Relaxed structures: B4N3As

In B4N3As, one B atom in 16 (next to 3 N) was replaced by Si or Zn. All runs used one cell of 32 atoms, in which the atoms and the lattice relaxed.

B4N3As (Pmm2), relaxed in r2SCAN (VASP):
{"group": "Pmm2", "cell": {"a": 2.775, "b": 5.63, "c": 3.911}, "sites": [["As", "1c", 0.5, 0, 0.7513], ["B", "1a", 0, 0, 0.0801], ["B", "1b", 0, 0.5, 0.9833], ["B", "2h", 0.5, 0.2905, 0.4752], ["N", "1d", 0.5, 0.5, 0.7391], ["N", "2g", 0, 0.2759, 0.2479]]}

B4N3As (Pmm2), relaxed in PBE+D3(BJ) (CP2K):
{"group": "Pmm2", "cell": {"a": 2.756, "b": 5.623, "c": 3.899}, "sites": [["As", "1c", 0.5, 0, 0.7502], ["B", "1a", 0, 0, 0.0841], ["B", "1b", 0, 0.5, 0.9817], ["B", "2h", 0.5, 0.2911, 0.4743], ["N", "1d", 0.5, 0.5, 0.7399], ["N", "2g", 0, 0.2761, 0.2477]]}

Zn substituting for B (next to 3 N) in B4N3As (Pmm2), 1 in 16, relaxed in r2SCAN (VASP):
32
Lattice="5.5372 -0.0116 4.0201 -5.5372 -0.0116 4.0201 0 -5.6987 4.0366" pbc="T T T"
B 0.064 -0.011 0.326
As 4.153 -0.038 3.036
N -1.384 -3.032 3.177
B -0.053 -2.9 3.991
B 2.705 -0.023 4.346
N 2.512 -1.563 4.866
N -2.722 -1.57 5.042
N -0.047 -1.57 5.042
N -2.791 -4.149 5.057
N 0.022 -4.149 5.057
N 2.749 -4.133 5.065
Zn 4.153 -1.699 5.839
B -4.151 -4.047 5.947
B 1.382 -4.047 5.947
B -4.099 -1.672 5.887
B -1.384 -1.66 5.941
B 1.331 -1.672 5.887
B 4.153 -4.071 6.008
B -1.384 -4.019 5.98
As -4.109 -5.7 7.014
As 1.34 -5.7 7.014
N -4.164 -2.875 6.963
N 1.395 -2.875 6.963
N -1.384 -2.825 6.988
As -1.384 -5.609 7.106
B -2.853 -2.822 7.942
B 0.084 -2.822 7.942
B 2.821 -2.912 8.011
B -2.771 -5.677 8.445
B 0.002 -5.677 8.445
N 0.256 -1.574 8.886
N 0.02 -4.145 9.085

Zn substituting for B (next to 3 N) in B4N3As (Pmm2), 1 in 16, relaxed in PBEsol (VASP):
32
Lattice="5.5026 -0.0093 4.0068 -5.5026 -0.0093 4.0068 0 -5.6884 4.0201" pbc="T T T"
B 0.063 -0.007 0.347
N -1.376 -3.027 3.161
B -0.043 -2.892 3.967
B 2.688 -0.016 4.354
N 2.496 -1.558 4.848
N -2.772 -4.136 5.038
N 0.021 -4.136 5.038
N 2.734 -4.116 5.042
N -2.705 -1.572 5.023
N -0.046 -1.572 5.023
Zn 4.127 -1.693 5.82
B -4.128 -4.031 5.918
B -1.376 -4.003 5.947
B 1.376 -4.031 5.918
B -4.072 -1.677 5.867
B -1.376 -1.663 5.916
B 1.321 -1.677 5.867
B 4.127 -4.05 5.97
N -4.141 -2.869 6.944
N 1.39 -2.869 6.944
As 1.335 -5.69 6.982
N -1.376 -2.818 6.97
As -1.376 -0.044 7.026
As -1.376 -5.593 7.08
B -2.825 -2.82 7.912
B 0.073 -2.82 7.912
B 2.794 -2.901 7.974
B -2.758 -5.669 8.435
B 0.007 -5.669 8.435
N 0.255 -1.567 8.854
N 0.017 -4.125 9.049
As 1.417 -5.699 10.989

Zn substituting for B (next to 3 N) in B4N3As (Pmm2), 1 in 16, relaxed in PBE+D3(BJ) (CP2K):
32
Lattice="5.514 -0.01 4.0093 -5.514 -0.01 4.0093 0 -5.6865 4.0235" pbc="T T T"
B 0.064 -0.006 0.336
N -1.378 -3.029 3.169
B -0.045 -2.892 3.973
B 2.693 -0.016 4.345
N 2.495 -1.556 4.848
N -2.779 -4.138 5.043
N 0.022 -4.138 5.043
N 2.739 -4.119 5.047
N -2.709 -1.568 5.028
N -0.048 -1.568 5.028
Zn 4.135 -1.696 5.819
B -4.135 -4.035 5.926
B 1.378 -4.035 5.926
B -4.08 -1.672 5.872
B -1.378 -1.658 5.923
B 1.323 -1.672 5.872
B 4.135 -4.056 5.981
B -1.378 -4.005 5.958
N -4.15 -2.868 6.947
N 1.393 -2.868 6.947
As 1.336 -5.687 6.989
N -1.378 -2.817 6.974
As -1.378 -0.045 7.033
As -1.378 -5.591 7.087
B -2.835 -2.819 7.917
B 0.078 -2.819 7.917
B 2.802 -2.902 7.983
B -2.762 -5.666 8.432
B 0.005 -5.666 8.432
N 0.262 -1.566 8.857
N 0.018 -4.129 9.057
As 1.421 -5.697 10.999
